Orthorhombic WTeMoO9 from first principles

WTeMoO9 was derived from W2MoO9 (Cmmm; itself made from WO3 by substitution) by replacing 50% of the W by Te in an ordered pattern.

Structure relaxed by PBE in the program VASP. Also run on that structure: the hybrid HSE06@PBE (GPAW). Relaxed separately: the machine-learned potential PET-OMAD-S.

Computing times, on virtual CPUs of a shared server
Method | k-points | One run
PBE (VASP) | 6×6×8 | not given
HSE06@PBE (GPAW) | 3×3×5 | 5 min on 8 CPUs
PET-OMAD-S | n/a | under 1 s on 1 CPU
One run is the wall time to compute the 12-atom cell from scratch, at fixed geometry with those k-points, plus any analysis of its bands, orbitals and charges, which differs between methods.

A machine-learned potential finds that this structure, once disturbed, distorts and gains at least 27 meV per atom. The HSE06@PBE k-mesh misses a band edge, which was reached by a step of 0.10 eV along the PBE bands. Spin-orbit coupling is left out of the properties listed below, though the crystal holds Te and W. In PBE, the conduction edge lies off the points of symmetry and was only roughly located, which at times puts the electron mass 10% or more off.

Property | Method and value
Band gap (eV) | PBE gives 1.07, HSE06@PBE gives 2.69
Formation energy (eV/atom) | PBE gives −1.582
Volume per atom (Å³) | PBE gives 13.93, PET-OMAD-S gives 14.02
Harmonic-mean electron mass (m_e) | PBE gives 0.339

In PBE the gap is indirect; the valence edge is mainly O p. mBJ in the program VASP has no result, as it failed a test of convergence.

At 0 K, PET-OMAD-S finds it unstable, with imaginary vibration at the zone centre (down to 334i cm⁻¹).

data_WTeMoO9
_symmetry_space_group_name_H-M 'Amm2'
_symmetry_Int_Tables_number 38
_cell_length_a 3.821
_cell_length_b 5.4
_cell_length_c 16.197
_cell_angle_alpha 90
_cell_angle_beta 90
_cell_angle_gamma 90
loop_
_atom_site_label
_atom_site_fract_x
_atom_site_fract_y
_atom_site_fract_z
O1 0 0.2504 0.2498
O2 0 0.2493 0.4171
O3 0.5 0 0.8339
O4 0 0.2506 0.0831
O5 0.5 0 0.502
O6 0.5 0 0.1644
Mo1 0 0 0.5001
Te1 0 0 0.8335
W1 0 0 0.1663